Relaxed structures: PbCdS2

The amount of Bi in PbCdS2 was varied, by putting it in place of one Pb atom (site 2 of 3) in cells of 48 and 24 atoms. In each cell the atoms and the lattice relaxed.

PbCdS2 (Cm), relaxed in r2SCAN:
{"group": "Cm", "cell": {"a": 21.014, "b": 4.035, "c": 6.999, "beta": 109.45}, "sites": [["Cd", "2a", 0.3344, 0, 0.6699], ["Cd", "2a", 0.3364, 0.5, 0.1664], ["Cd", "2a", 0.4945, 0.5, 0.9931], ["Pb", "2a", 0.1681, 0, 0.8383], ["Pb", "2a", 0.1699, 0.5, 0.3338], ["Pb", "2a", 0.4949, 0, 0.4958], ["S", "2a", 0.075, 0.5, 0.9246], ["S", "2a", 0.0804, 0, 0.3978], ["S", "2a", 0.2592, 0.5, 0.7659], ["S", "2a", 0.2641, 0, 0.2571], ["S", "2a", 0.4094, 0.5, 0.5922], ["S", "2a", 0.4137, 0, 0.0651]]}

PbCdS2 (Cm), relaxed in PBEsol:
{"group": "Cm", "cell": {"a": 20.742, "b": 3.998, "c": 6.913, "beta": 109.41}, "sites": [["Cd", "2a", 0.3338, 0, 0.6694], ["Cd", "2a", 0.337, 0.5, 0.1674], ["Cd", "2a", 0.4945, 0.5, 0.9929], ["Pb", "2a", 0.1672, 0, 0.8372], ["Pb", "2a", 0.1712, 0.5, 0.3354], ["Pb", "2a", 0.4948, 0, 0.4953], ["S", "2a", 0.075, 0.5, 0.925], ["S", "2a", 0.0803, 0, 0.3974], ["S", "2a", 0.2595, 0.5, 0.767], ["S", "2a", 0.2643, 0, 0.2576], ["S", "2a", 0.4088, 0.5, 0.5916], ["S", "2a", 0.4136, 0, 0.0639]]}

PbCdS2 (Cm), relaxed in r2SCAN+rVV10:
{"group": "Cm", "cell": {"a": 20.906, "b": 4.015, "c": 6.96, "beta": 109.44}, "sites": [["Cd", "2a", 0.0055, 0, 0.0069], ["Cd", "2a", 0.1631, 0, 0.8327], ["Cd", "2a", 0.1659, 0.5, 0.3305], ["Pb", "2a", 0.005, 0.5, 0.5042], ["Pb", "2a", 0.3296, 0, 0.6657], ["Pb", "2a", 0.3322, 0.5, 0.162], ["S", "2a", 0.0864, 0.5, 0.9351], ["S", "2a", 0.0908, 0, 0.4084], ["S", "2a", 0.2359, 0.5, 0.743], ["S", "2a", 0.2408, 0, 0.2337], ["S", "2a", 0.4196, 0.5, 0.6024], ["S", "2a", 0.4251, 0, 0.0753]]}

PbCdS2 (Cm), relaxed in HSE06:
{"group": "Cm", "cell": {"a": 20.978, "b": 4.037, "c": 7.0, "beta": 109.46}, "sites": [["Cd", "2a", 0.3348, 0, 0.6703], ["Cd", "2a", 0.3355, 0.5, 0.1653], ["Cd", "2a", 0.4946, 0.5, 0.9929], ["Pb", "2a", 0.1686, 0, 0.8387], ["Pb", "2a", 0.1693, 0.5, 0.3333], ["Pb", "2a", 0.4949, 0, 0.4957], ["S", "2a", 0.0753, 0.5, 0.9247], ["S", "2a", 0.0806, 0, 0.3987], ["S", "2a", 0.259, 0.5, 0.7657], ["S", "2a", 0.2639, 0, 0.2571], ["S", "2a", 0.4096, 0.5, 0.5922], ["S", "2a", 0.4138, 0, 0.0653]]}

Bi substituting for Pb (site 2 of 3) in PbCdS2 (Cm), 8.33% Bi, relaxed in r2SCAN:
48
Lattice="-10.5095 -2.0144 0.0106 2.3437 8.0491 -6.614 2.3425 -8.0592 -6.627" pbc="T T T"
S -1.342 -1.983 -11.605
S -4.638 -0.036 -11.576
S 2.488 0.043 -11.601
Cd -3.546 -2.033 -9.969
Cd -3.543 2.015 -9.964
Pb -6.909 -4.054 -9.875
Pb -0.014 -4.036 -9.912
Bi -6.908 -0.007 -9.872
Pb -0.042 -0.021 -9.909
S -2.603 -4.043 -8.4
S -2.525 -0.033 -8.361
S -2.563 4.063 -8.372
S -5.749 -1.96 -8.177
S -5.719 1.942 -8.203
S 1.399 2.029 -8.161
S -5.765 -6.066 -8.063
S 1.274 -6.05 -8.14
S 1.3 -2.028 -8.131
Pb -1.228 -6.05 -6.67
Pb -1.228 -2.021 -6.667
Pb -1.228 2.012 -6.657
Pb -1.227 6.043 -6.656
Cd -4.676 -8.058 -6.616
Cd -8.063 -6.042 -6.582
Cd -4.687 -4.05 -6.601
Cd -8.062 -2.024 -6.566
Cd -4.684 -0.007 -6.595
Cd -8.063 2.01 -6.566
Cd -4.684 4.041 -6.595
Cd -8.059 6.019 -6.576
S 0.086 -0.003 -5.054
S -3.637 2.024 -5.06
S -6.897 3.968 -5.053
S -3.698 -6.065 -4.978
S 0.146 -4.089 -4.973
S -6.905 -4.007 -5.038
S -3.677 -2.032 -5.022
S -6.901 -0.002 -5.032
S 0.064 4.032 -5.021
Cd -5.896 -2.002 -3.366
Cd -5.887 2.009 -3.366
Pb -9.25 -4.003 -3.264
Pb -2.386 -4.025 -3.299
Pb -9.257 0.003 -3.255
Pb -2.359 -0.007 -3.298
S -4.9 0.016 -1.796
S -8.086 -2.01 -1.457
S -1.064 -2.014 -1.513

Bi substituting for Pb (site 2 of 3) in PbCdS2 (Cm), 8.33% Bi, relaxed in PBEsol:
48
Lattice="-10.3732 -1.989 0.0158 2.3132 7.9661 -6.5378 2.32 -7.9817 -6.5546" pbc="T T T"
S -1.322 -1.971 -11.472
S -4.564 -0.037 -11.451
S 2.457 0.033 -11.48
Cd -3.498 -2.011 -9.858
Pb -6.803 -4.013 -9.76
Pb 0.001 -3.999 -9.798
Bi -6.81 -0.005 -9.756
Pb -0.014 -0.023 -9.789
Cd -3.495 1.992 -9.847
S -2.565 -3.997 -8.306
S -2.505 -0.026 -8.272
S -2.541 4.017 -8.278
S -5.665 -1.941 -8.071
S -5.643 1.929 -8.087
S 1.365 2.003 -8.06
S -5.667 -6.001 -7.971
S 1.271 -5.991 -8.041
S 1.29 -2.007 -8.033
Pb -1.223 -5.988 -6.599
Pb -1.217 -2.005 -6.591
Pb -1.218 1.993 -6.588
Pb -1.225 5.986 -6.579
Cd -4.596 -7.977 -6.535
Cd -7.951 -5.98 -6.507
Cd -4.61 -4.006 -6.52
Cd -7.953 -2.005 -6.488
Cd -4.608 -0.005 -6.514
Cd -7.96 1.993 -6.484
Cd -4.613 3.998 -6.514
Cd -7.957 5.963 -6.501
S -6.807 -3.981 -4.986
S -3.635 -2.01 -4.958
S -6.808 -0.01 -4.979
S 0.09 -0.002 -4.995
S -3.605 2.004 -4.986
S -6.804 3.935 -4.991
S 0.071 3.991 -4.968
S -3.646 -6.005 -4.923
S 0.138 -4.039 -4.928
Pb -2.336 -3.986 -3.257
Cd -5.824 -1.982 -3.325
Pb -2.315 -0.006 -3.26
Cd -5.818 1.991 -3.322
Pb -9.122 -3.958 -3.22
Pb -9.131 0.007 -3.216
S -4.844 0.015 -1.775
S -1.044 -1.995 -1.493
S -7.972 -1.985 -1.431

Bi substituting for Pb (site 2 of 3) in PbCdS2 (Cm), 8.33% Bi, relaxed in r2SCAN+rVV10:
48
Lattice="-10.4514 -2.0009 0.0063 2.3262 8.0048 -6.5789 2.3288 -8.0155 -6.5913" pbc="T T T"
S -1.339 -1.978 -11.544
S -4.611 -0.026 -11.524
S 2.468 0.042 -11.544
Pb -0.015 -4.015 -9.86
Cd -3.537 -2.024 -9.922
Pb -0.038 -0.021 -9.855
Cd -3.533 2.003 -9.915
Pb -6.873 -4.031 -9.828
Bi -6.876 -0.004 -9.823
S -2.586 -4.018 -8.361
S -2.524 -0.03 -8.324
S -2.558 4.038 -8.333
S 1.273 -6.015 -8.089
S -5.715 -1.952 -8.131
S 1.292 -2.016 -8.082
S -5.698 1.94 -8.146
S 1.382 2.012 -8.116
S -5.721 -6.029 -8.034
Cd -4.647 -8.012 -6.579
Cd -8.018 -6.008 -6.552
Pb -1.232 -6.014 -6.639
Cd -4.659 -4.021 -6.57
Pb -1.228 -2.014 -6.633
Cd -4.655 -0.005 -6.561
Pb -1.228 2.002 -6.63
Cd -4.659 4.015 -6.565
Pb -1.231 6.014 -6.623
Cd -8.022 -2.014 -6.533
Cd -8.023 2.003 -6.534
Cd -8.021 5.99 -6.548
S -3.674 -6.03 -4.955
S 0.139 -4.062 -4.95
S -6.867 -3.994 -5.016
S -3.661 -2.019 -4.989
S -6.865 -0.006 -5.012
S 0.085 -0.002 -5.03
S -3.625 2.013 -5.025
S -6.861 3.959 -5.025
S 0.068 4.01 -5.003
Pb -2.368 -4.002 -3.282
Cd -5.875 -1.99 -3.349
Pb -2.344 -0.005 -3.282
Cd -5.869 1.998 -3.348
Pb -9.2 -3.978 -3.249
Pb -9.207 0.005 -3.244
S -4.875 0.016 -1.789
S -8.036 -1.995 -1.455
S -1.055 -2.003 -1.502

Bi substituting for Pb (site 2 of 3) in PbCdS2 (Cm), 8.33% Bi, relaxed in HSE06:
48
Lattice="-10.4907 -2.0077 0.0103 2.3304 8.0692 -6.5988 2.3477 -8.0825 -6.609" pbc="T T T"
S -1.342 -1.987 -11.55
S 2.479 0.034 -11.587
S -4.629 -0.039 -11.536
Pb -6.896 -4.061 -9.851
Pb -0.019 -4.034 -9.889
Cd -3.513 -2.02 -9.921
Pb -0.04 -0.015 -9.89
Cd -3.515 2.015 -9.916
Bi -6.885 0.001 -9.844
S -2.62 -4.057 -8.386
S -2.581 4.075 -8.353
S -2.513 -0.035 -8.328
S -5.75 -1.941 -8.18
S -5.702 1.936 -8.234
S 1.267 -6.07 -8.112
S 1.295 -2.026 -8.115
S 1.403 2.053 -8.124
S -5.776 -6.074 -8.041
Cd -4.663 -8.069 -6.604
Pb -1.2 -6.062 -6.644
Cd -8.05 -6.041 -6.567
Cd -4.676 -4.067 -6.582
Pb -1.207 -2.026 -6.64
Cd -4.68 -0.002 -6.581
Pb -1.214 2.021 -6.636
Cd -4.68 4.072 -6.581
Cd -8.056 6.05 -6.561
Pb -1.21 6.063 -6.634
Cd -8.053 -2.014 -6.549
Cd -8.076 2.025 -6.54
S 0.078 -0.004 -5.052
S -6.899 3.955 -5.077
S 0.153 -4.098 -4.968
S -6.891 -3.985 -5.041
S -3.668 -2.037 -4.999
S -6.889 0.001 -5.019
S -3.637 2.03 -5.047
S 0.045 4.043 -5.006
S -3.703 -6.083 -4.946
Cd -5.853 -2.003 -3.354
Cd -5.842 2.021 -3.367
Pb -9.232 -4.007 -3.261
Pb -2.374 -4.025 -3.29
Pb -2.359 0.002 -3.293
Pb -9.249 0.009 -3.242
S -4.898 0.023 -1.791
S -8.085 -1.995 -1.45
S -1.067 -2.014 -1.516

Bi substituting for Pb (site 2 of 3) in PbCdS2 (Cm), 16.7% Bi, relaxed in r2SCAN:
24
Lattice="-2.3133 3.9971 6.5946 2.3264 4.0302 -6.6102 -8.2181 -2.0074 -6.6325" pbc="T T T"
Cd -3.603 2.01 -9.984
Bi -6.978 4.025 -9.892
S -2.586 4.001 -8.396
S -5.794 2.061 -8.17
Pb -1.273 2.017 -6.68
Cd -4.741 -0.001 -6.617
Cd -8.113 2.006 -6.605
Cd -4.721 4.027 -6.619
S -6.931 4.007 -5.071
S -6.988 -0.003 -5.028
S -3.683 1.999 -5.013
S 0.119 4.081 -4.996
S -3.716 6.02 -5.007
Cd -5.915 2.008 -3.375
Pb -2.398 0.007 -3.304
Pb -9.284 4.008 -3.307
Pb -2.411 4.009 -3.319
S -4.932 4.023 -1.786
S -8.106 1.955 -1.579
S -1.046 2.011 -1.498
S -0.959 6.029 -1.538
Pb -3.567 2.002 -0.064
Cd -10.433 1.992 0.002
S -2.198 3.962 1.598

Bi substituting for Pb (site 2 of 3) in PbCdS2 (Cm), 16.7% Bi, relaxed in PBEsol:
24
Lattice="-2.2917 3.9575 6.5255 2.2967 3.9778 -6.5361 -8.1191 -1.9801 -6.5596" pbc="T T T"
Cd -3.571 1.983 -9.873
Bi -6.891 3.976 -9.791
S -5.716 2.034 -8.064
Pb -1.258 1.991 -6.603
Cd -4.671 0.001 -6.54
Cd -8.016 1.989 -6.532
Cd -4.654 3.98 -6.536
S -6.907 0.003 -4.977
S -3.656 1.978 -4.965
S -6.855 3.963 -5.017
S -3.691 5.961 -4.952
S 0.115 4.022 -4.943
Pb -2.356 0.013 -3.262
Cd -5.85 1.988 -3.337
Pb -9.169 3.965 -3.263
Pb -2.366 3.965 -3.271
S -4.867 -0.023 -1.772
S -4.883 3.982 -1.767
S -8.006 1.941 -1.542
S -1.04 1.994 -1.478
S -0.968 5.958 -1.517
Pb -3.552 1.979 -0.069
Cd -10.308 1.979 0
S -2.181 3.92 1.584

Bi substituting for Pb (site 2 of 3) in PbCdS2 (Cm), 16.7% Bi, relaxed in r2SCAN+rVV10:
24
Lattice="-2.2993 3.9743 6.5732 2.3038 3.9902 -6.5813 -8.1876 -1.9891 -6.6219" pbc="T T T"
Cd -3.608 1.988 -9.955
Bi -6.958 3.99 -9.867
S -5.779 2.033 -8.129
Pb -1.268 1.995 -6.654
Cd -4.722 0.001 -6.6
Cd -8.086 1.992 -6.591
Cd -4.702 3.992 -6.596
S -6.914 3.974 -5.058
S -6.97 -0.009 -5.016
S -3.678 1.987 -5.001
S 0.107 4.042 -4.98
S -3.713 5.981 -4.992
Cd -5.898 1.996 -3.37
Pb -2.387 0.008 -3.293
Pb -9.248 3.982 -3.3
Pb -2.4 3.981 -3.304
S -4.903 -0.02 -1.803
S -4.917 4.002 -1.795
S -8.072 1.95 -1.566
S -1.044 1.998 -1.488
S -0.972 5.98 -1.522
Pb -3.563 1.989 -0.074
Cd -10.385 1.987 -0.012
S -2.194 3.934 1.586

Bi substituting for Pb (site 2 of 3) in PbCdS2 (Cm), 16.7% Bi, relaxed in HSE06:
24
Lattice="-2.3181 4.0103 6.5873 2.3236 4.0216 -6.5923 -8.2064 -2.0096 -6.6178" pbc="T T T"
Cd -3.575 2.008 -9.951
Bi -6.959 4.016 -9.868
S -5.791 2.059 -8.155
Cd -4.731 -0.005 -6.606
Cd -8.114 2.009 -6.59
Pb -1.245 2.007 -6.64
Cd -4.725 4.022 -6.6
S -6.938 4.002 -5.056
S -7.002 -0.008 -4.998
S -3.679 2.008 -5.003
S 0.111 4.072 -4.978
S -3.718 6.028 -4.986
Cd -5.893 2.016 -3.351
Pb -2.405 -0.001 -3.296
Pb -9.278 4.013 -3.289
Pb -2.423 4.014 -3.304
S -4.904 -0.016 -1.794
S -4.922 4.037 -1.794
S -8.106 1.955 -1.572
S -1.048 2.006 -1.483
S -0.971 6.026 -1.533
Pb -3.546 2.001 -0.052
Cd -10.435 2.001 0
S -2.207 3.966 1.603
